CrPtAl (P63/mmc)

This crystal was modelled from MnPtAl (P63/mmc) by replacing Mn by Cr.

How was it computed?
The geometry is from r2SCAN (VASP, 500 eV cutoff) under symmetry constraints. Single-point runs followed with AM05+SOC (VASP). Values from PBEsol (VASP) follow a separate relaxation.

Computing times, on virtual CPUs of a shared Intel Xeon server
Method | k-points | One run
r2SCAN (VASP) | 9×9×7 | not given
PBEsol (VASP) | 9×9×7 | not given
AM05+SOC (VASP) | 9×9×7 | not given
LAK (VASP) | 9×9×7 | not given
PBEsol+DMFT (w2dynamics) | 14×14×10 | 4.4 min on 8 CPUs
One run is the wall time to compute the 6-atom cell from scratch, at fixed geometry with those k-points, plus any analysis of its bands, orbitals and charges, which differs between methods. DMFT's k-points and times are for primitive cells, which can have fewer atoms, and one run covers its bands and all the iterations of its loop.

r2SCAN tends to overstate a metal's moments. Bulk CrPtAl was computed with parallel spins. At its relaxed geometry under PBEsol, the lower of two antiparallel starts ends about 240 meV per magnetic atom lower, so the moment, gap and stability given are not the ground state's.

Where are the atoms?
data_CrPtAl
_symmetry_space_group_name_H-M 'P63/mmc'
_symmetry_Int_Tables_number 194
_cell_length_a 4.324
_cell_length_b 4.324
_cell_length_c 5.492
_cell_angle_alpha 90
_cell_angle_beta 90
_cell_angle_gamma 120
loop_
_atom_site_label
_atom_site_fract_x
_atom_site_fract_y
_atom_site_fract_z
Al1 0.6667 0.3333 0.25
Cr1 0 0 0
Pt1 0.3333 0.6667 0.25

What does the calculation predict?
Property | Method and value
Formation energy (eV/atom) | r2SCAN gives −0.653, PBEsol gives −0.438
Spin moment per atom (μB) | r2SCAN gives 1.17, PBEsol gives 1.03, AM05+SOC gives 1.08
Volume per atom (Å³) | r2SCAN gives 14.82, PBEsol gives 14.34
Bulk modulus (GPa) | r2SCAN gives 153, PBEsol gives 141

It has no band gap in r2SCAN, and the states at the Fermi level are mainly Cr d and Pt d. Dynamical mean-field theory (PBEsol+DMFT in w2dynamics; U = 4.5 eV and J = 0.7 eV on Cr d) describes the paramagnet at 600 K. Such results depend on U and J. The paramagnet is a bad metal, in which d electrons of Cr scatter too strongly to form quasiparticles, so it has no mass enhancement. It has unscreened d moments of up to 4.0 μB.

What is known of its stability?
At 0 K, PBEsol finds no imaginary vibration at the zone centre.